Relaxed structures: Nb3Mo3SnGe

In Nb3Mo3SnGe, every Nb atom was replaced by Ti or W. Each began in the structure of Nb3Mo3SnGe, and the atoms and the lattice relaxed within its symmetry.

Ti3Mo3SnGe (R3), relaxed in PBEsol:
{"group": "R3", "cell": {"a": 7.114, "c": 8.625}, "sites": [["Ge", "3a", 0, 0, 0.2447], ["Mo", "9b", 0.0875, 0.4167, 0.1625], ["Sn", "3a", 0, 0, 0.7533], ["Ti", "9b", 0.0056, 0.7412, 0.0003]]}

Ti3Mo3SnGe (R3), relaxed in r2SCAN+SOC:
{"group": "R3", "cell": {"a": 7.167, "c": 8.698}, "sites": [["Ge", "3a", 0, 0, 0.2443], ["Mo", "9b", 0.0872, 0.4169, 0.1629], ["Sn", "3a", 0, 0, 0.7536], ["Ti", "9b", 0.0056, 0.7399, 0]]}

W3Mo3SnGe (R3), relaxed in PBEsol:
{"group": "R3", "cell": {"a": 7.077, "c": 8.671}, "sites": [["Ge", "3a", 0, 0, 0.2524], ["Mo", "9b", 0.082, 0.4128, 0.1635], ["Sn", "3a", 0, 0, 0.744], ["W", "9b", 0.0033, 0.7547, 0.9999]]}

W3Mo3SnGe (R3), relaxed in r2SCAN+SOC:
{"group": "R3", "cell": {"a": 7.11, "c": 8.713}, "sites": [["Ge", "3a", 0, 0, 0.2524], ["Mo", "9b", 0.0819, 0.4125, 0.1635], ["Sn", "3a", 0, 0, 0.7439], ["W", "9b", 0.0033, 0.755, 0.9999]]}

W3Mo3SnGe (R3), held on the lattice of Nb3Mo3SnGe, relaxed in r2SCAN:
{"group": "R3", "cell": {"a": 7.228, "c": 8.87}, "sites": [["Ge", "3a", 0, 0, 0.253], ["Mo", "9b", 0.0815, 0.4115, 0.1633], ["Sn", "3a", 0, 0, 0.7434], ["W", "9b", 0.0035, 0.7559, 0.0001]]}

W3Mo3SnGe (R3), held on the lattice of Nb3Mo3SnGe, relaxed in PBEsol:
{"group": "R3", "cell": {"a": 7.18, "c": 8.805}, "sites": [["Ge", "3a", 0, 0, 0.2531], ["Mo", "9b", 0.0816, 0.412, 0.1634], ["Sn", "3a", 0, 0, 0.7434], ["W", "9b", 0.0034, 0.7555, 0]]}

W3Mo3SnGe (R3), held on the lattice of Nb3Mo3SnGe, relaxed in r2SCAN+SOC:
{"group": "R3", "cell": {"a": 7.228, "c": 8.871}, "sites": [["Ge", "3a", 0, 0, 0.2532], ["Mo", "9b", 0.0814, 0.4114, 0.1633], ["Sn", "3a", 0, 0, 0.7432], ["W", "9b", 0.0033, 0.7561, 0]]}
